HfNbN2 (P-6m2)

The starting structure is that of HfN (P6_3/mmc), with half of the Hf replaced by Nb in one ordered arrangement.

How was it computed?
Quantum ESPRESSO relaxed the cell in PBEsol, with GBRV 1.5 ultrasoft PBEsol pseudopotentials, cutoffs of 50 Ry for the orbitals and 400 Ry for the density, and Gaussian smearing of 0.1 eV. A copy was also relaxed with the machine-learned potential SevenNet-l3i5.

Computing times, on virtual CPUs of a shared server
Method | k-points | One run
PBEsol (Quantum ESPRESSO) | 14×14×7 | 66 s on 2 CPUs
rSCAN (VASP) | 14×14×7 | not given
SevenNet-l3i5 | n/a | under 1 s on 1 CPU
One run is the wall time to compute the 4-atom cell from scratch, at fixed geometry with those k-points, plus any analysis of its bands, orbitals and charges, which differs between methods.

The Fermi velocity is from interpolated bands, which at times puts it 10 to 20% too low. The density of states is a broadened average over interpolated bands, and can be 20% or more from the value at the Fermi level itself.

Where are the atoms?
The crystal is hexagonal (P-6m2). Its primitive cell in POSCAR format:
HfNbN2
1.0
1.5115 -2.618 0
1.5115 2.618 0
0 0 5.4978
N Nb Hf
2 1 1
Direct
0 0 0.7569
0 0 0.2431
0.6667 0.3333 0
0.3333 0.6667 0.5

What is known of its stability?
At 0 K, SevenNet-l3i5 finds no imaginary vibration in a supercell of 16 atoms.

What does the calculation predict?
Property | PBEsol | SevenNet-l3i5
Formation energy (eV/atom) | −1.607 | −1.446
Volume per atom (Å³) | 10.88 | 11.40
Bulk modulus (GPa) | n/a | 249
Density of states at E_F (states/eV per atom) | 0.34 | n/a
Mean Fermi velocity (10⁵ m/s) | 4.7 | n/a

It has no band gap in PBEsol, and the states at the Fermi level are mainly Hf d and Nb d.